Relaxed structures: ZnSnAs2

The amount of W in ZnSnAs2 was varied, by putting it in place of one Zn atom in cells of 40 and 16 atoms. In each cell the atoms and the lattice relaxed.

W substituting for Zn in ZnSnAs2 (I-42d), 10% W, relaxed in r2SCAN:
{"group": "I-4", "cell": {"a": 13.133, "c": 11.811}, "sites": [["As", "8g", 0.0407, 0.6441, 0.8758], ["As", "8g", 0.0458, 0.1596, 0.1236], ["As", "8g", 0.056, 0.1369, 0.622], ["As", "8g", 0.0596, 0.6539, 0.3748], ["As", "8g", 0.2389, 0.2451, 0.8723], ["Sn", "2a", 0, 0, 0], ["Sn", "2c", 0, 0.5, 0.25], ["Sn", "8g", 0.0998, 0.7994, 0.7516], ["Sn", "8g", 0.1015, 0.3008, 0.497], ["W", "2b", 0, 0, 0.5], ["Zn", "2d", 0, 0.5, 0.75], ["Zn", "8g", 0.0971, 0.7977, 0.249], ["Zn", "8g", 0.1002, 0.3004, 0.9992]]}

W substituting for Zn in ZnSnAs2 (I-42d), 10% W, relaxed in PBEsol:
{"group": "I-4", "cell": {"a": 13.077, "c": 11.779}, "sites": [["As", "8g", 0.0394, 0.6435, 0.8758], ["As", "8g", 0.0453, 0.1605, 0.1236], ["As", "8g", 0.0574, 0.1356, 0.6218], ["As", "8g", 0.0607, 0.6543, 0.3749], ["As", "8g", 0.2379, 0.2449, 0.8722], ["Sn", "2a", 0, 0, 0], ["Sn", "2c", 0, 0.5, 0.25], ["Sn", "8g", 0.0992, 0.7997, 0.7514], ["Sn", "8g", 0.1017, 0.3009, 0.4969], ["W", "2b", 0, 0, 0.5], ["Zn", "2d", 0, 0.5, 0.75], ["Zn", "8g", 0.097, 0.7972, 0.2486], ["Zn", "8g", 0.1003, 0.3003, 0.9992]]}

W substituting for Zn in ZnSnAs2 (I-42d), 10% W, relaxed in HSEsol:
{"group": "I-4", "cell": {"a": 13.009, "c": 11.702}, "sites": [["As", "8g", 0.041, 0.6446, 0.876], ["As", "8g", 0.0462, 0.1586, 0.1241], ["As", "8g", 0.0557, 0.138, 0.6217], ["As", "8g", 0.0588, 0.6537, 0.375], ["As", "8g", 0.2398, 0.2453, 0.8721], ["Sn", "2a", 0, 0, 0], ["Sn", "2c", 0, 0.5, 0.25], ["Sn", "8g", 0.0992, 0.7993, 0.7512], ["Sn", "8g", 0.1016, 0.301, 0.4973], ["W", "2b", 0, 0, 0.5], ["Zn", "2d", 0, 0.5, 0.75], ["Zn", "8g", 0.0972, 0.7985, 0.2498], ["Zn", "8g", 0.1006, 0.2998, 0.9995]]}

W substituting for Zn in ZnSnAs2 (I-42d), 10% W, relaxed in HSE06:
{"group": "I-4", "cell": {"a": 13.146, "c": 11.802}, "sites": [["As", "8g", 0.0415, 0.6451, 0.8757], ["As", "8g", 0.0466, 0.158, 0.1241], ["As", "8g", 0.0549, 0.1378, 0.6215], ["As", "8g", 0.0581, 0.6531, 0.3752], ["As", "8g", 0.2407, 0.2453, 0.8718], ["Sn", "2a", 0, 0, 0], ["Sn", "2c", 0, 0.5, 0.25], ["Sn", "8g", 0.0992, 0.7994, 0.751], ["Sn", "8g", 0.1015, 0.3008, 0.4977], ["W", "2b", 0, 0, 0.5], ["Zn", "2d", 0, 0.5, 0.75], ["Zn", "8g", 0.097, 0.7984, 0.2503], ["Zn", "8g", 0.1008, 0.2996, 0.9991]]}

W substituting for Zn in ZnSnAs2 (I-42d), 25% W, relaxed in r2SCAN:
16
Lattice="2.9567 -2.9445 -5.9267 2.9567 -2.9445 5.9267 -5.9273 -5.903 0" pbc="T T T"
Zn 2.953 -5.892 -2.937
Sn -0.003 -2.948 -2.946
As -1.509 -7.118 -1.516
As 1.485 -4.549 -1.467
Sn -2.964 -8.816 -0.01
Zn -0.038 -5.787 0.004
Sn -2.971 -2.983 -0.01
Zn 0.031 -0.109 0.004
As -1.256 -10.314 1.476
As 1.236 -7.374 1.476
As -1.357 -4.399 1.511
As 1.35 -1.497 1.511
W -0.01 -8.844 2.924
Sn -2.967 -5.899 2.961
As -1.469 -7.625 4.411
As 1.464 -4.291 4.46

W substituting for Zn in ZnSnAs2 (I-42d), 25% W, relaxed in PBEsol:
16
Lattice="2.9441 -2.9319 -5.9106 2.9441 -2.9319 5.9106 -5.9078 -5.8836 0" pbc="T T T"
Sn -0.015 -8.811 -2.929
Zn 2.939 -5.869 -2.926
Sn -0.005 -2.937 -2.947
As -1.508 -7.042 -1.501
As 1.489 -4.53 -1.466
Sn -2.956 -8.758 -0.011
Zn -0.03 -5.738 0.005
Sn -2.962 -2.999 -0.011
Zn 0.02 -0.136 0.005
As -1.243 -10.277 1.45
As 1.214 -7.344 1.45
As -1.341 -4.387 1.522
As 1.332 -1.486 1.522
W -0.015 -8.811 2.894
As -1.466 -7.647 4.409
As 1.445 -4.275 4.444

W substituting for Zn in ZnSnAs2 (I-42d), 25% W, relaxed in HSEsol:
16
Lattice="2.9293 -2.9121 -5.8732 2.9293 -2.9121 5.8732 -5.8818 -5.8475 0" pbc="T T T"
Zn 2.923 -5.83 -2.913
Sn -0.006 -2.918 -2.915
As -1.502 -7.078 -1.505
As 1.468 -4.498 -1.449
Sn -2.948 -8.734 -0.011
Zn -0.042 -5.752 0.004
Sn -2.945 -2.949 -0.011
Zn 0.031 -0.084 0.004
As -1.286 -10.212 1.472
As 1.251 -7.295 1.472
As -1.358 -4.358 1.494
As 1.346 -1.478 1.494
W -0.017 -8.754 2.895
Sn -2.947 -5.842 2.925
As -1.462 -7.517 4.368
As 1.45 -4.25 4.424

W substituting for Zn in ZnSnAs2 (I-42d), 25% W, relaxed in HSE06:
16
Lattice="2.9594 -2.9416 -5.9362 2.9594 -2.9416 5.9362 -5.9455 -5.91 0" pbc="T T T"
Zn 2.953 -5.89 -2.942
Sn -0.007 -2.948 -2.939
As -1.524 -7.158 -1.535
As 1.482 -4.539 -1.458
Sn -2.98 -8.824 -0.012
Zn -0.048 -5.815 0.004
Sn -2.979 -2.983 -0.012
Zn 0.034 -0.081 0.004
As -1.308 -10.312 1.498
As 1.268 -7.378 1.498
As -1.38 -4.404 1.508
As 1.367 -1.493 1.508
W -0.02 -8.845 2.925
Sn -2.979 -5.903 2.947
As -1.475 -7.59 4.401
As 1.464 -4.299 4.478
